Relaxed structures: Sc2PAs

In Sc2PAs, every P atom was replaced by N or Sb. Each began in the structure of Sc2PAs, and the atoms and the lattice relaxed within its symmetry.

Sc2PAs (R-3m), relaxed in r2SCAN (VASP):
{"group": "R-3m", "cell": {"a": 3.818, "c": 18.74}, "sites": [["As", "3a", 0, 0, 0], ["P", "3b", 0, 0, 0.5], ["Sc", "6c", 0, 0, 0.2475]]}

Sc2PAs (R-3m), relaxed in PBEsol (VASP):
{"group": "R-3m", "cell": {"a": 3.769, "c": 18.51}, "sites": [["As", "3a", 0, 0, 0], ["P", "3b", 0, 0, 0.5], ["Sc", "6c", 0, 0, 0.2472]]}

Sc2PAs (R-3m), relaxed in OFR2 (VASP):
{"group": "R-3m", "cell": {"a": 3.788, "c": 18.593}, "sites": [["As", "3a", 0, 0, 0], ["P", "3b", 0, 0, 0.5], ["Sc", "6c", 0, 0, 0.2475]]}

Sc2NAs (R-3m), relaxed in PBEsol (VASP):
{"group": "R-3m", "cell": {"a": 3.353, "c": 18.426}, "sites": [["As", "3a", 0, 0, 0], ["N", "3b", 0, 0, 0.5], ["Sc", "6c", 0, 0, 0.2321]]}

Sc2NAs (R-3m), relaxed in OFR2 (VASP):
{"group": "R-3m", "cell": {"a": 3.413, "c": 18.041}, "sites": [["As", "3a", 0, 0, 0], ["N", "3b", 0, 0, 0.5], ["Sc", "6c", 0, 0, 0.2342]]}

Sc2SbAs (R-3m), relaxed in OFR2 (VASP):
{"group": "R-3m", "cell": {"a": 3.961, "c": 19.735}, "sites": [["As", "3a", 0, 0, 0], ["Sb", "3b", 0, 0, 0.5], ["Sc", "6c", 0, 0, 0.2569]]}
